Cubic Ir6Al2B from first principles

The starting structure is a calculated one from the Alexandria database (agm002255119).

How was it computed?
We optimised the atoms and lattice with plane-wave r2SCAN in our DFT code, keeping the symmetry. We then ran the hybrid HSE06 (our DFT code) on the result. For comparison we relaxed it with PBEsol (our DFT code) and the machine-learned potential PET-OMAD-S.

Computing times, on virtual CPUs of a shared AMD EPYC server
Method | k-points | One run
r2SCAN (our DFT code) | 7×7×7 | 24 s on 1 CPU
r2SCAN (VASP) | 7×7×7 | not given
PBEsol (our DFT code) | 7×7×7 | 16 s on 1 CPU
rMS-RPBEl (VASP) | 7×7×7 | not given
r2SCAN+rVV10 (our DFT code) | 7×7×7 | 11 s on 1 CPU
HSE06 (our DFT code) | 7×7×7 | 35 s on 6 CPUs
PET-OMAD-S | n/a | under 1 s on 1 CPU
One run is the wall time to compute the 9-atom cell from scratch, at fixed geometry with those k-points, plus any analysis of its bands, orbitals and charges, which differs between methods.

HSE06 tends to make a metal's bands too wide and its moments too large, so a GGA is often nearer to measurement. The density of states is a broadened average over interpolated bands, and can be 20% or more from the value at the Fermi level itself.

Where are the atoms?
The crystal is cubic (Fm-3m). Its primitive cell in POSCAR format:
Ir6Al2B
1.0
0 3.9345 3.9345
3.9345 0 3.9345
3.9345 3.9345 0
B Al Ir
1 2 6
Direct
0 0 0
0.25 0.25 0.25
0.75 0.75 0.75
0.7415 0.2585 0.2585
0.2585 0.7415 0.7415
0.2585 0.7415 0.2585
0.7415 0.2585 0.7415
0.2585 0.2585 0.7415
0.7415 0.7415 0.2585

What does the calculation predict?
Formation energy (eV/atom): r2SCAN gives −0.437, PBEsol gives −0.389, PET-OMAD-S gives −0.397
Volume per atom (Å³): r2SCAN gives 13.53, PBEsol gives 13.43, PET-OMAD-S gives 13.42
Bulk modulus (GPa): PBEsol gives 294, PET-OMAD-S gives 275
Density of states at E_F (states/eV per atom): r2SCAN gives 0.52, HSE06 gives 0.34, PBEsol gives 0.58
Shear modulus (GPa): PBEsol gives 136, PET-OMAD-S gives 106
Debye temperature from elasticity (K): PBEsol gives 399, PET-OMAD-S gives 353

It has no band gap in r2SCAN, and the states at the Fermi level are mainly Ir d. It has none in HSE06 either.

What is known of its stability?
At 0 K, PBEsol finds a vibration that is very soft or unstable.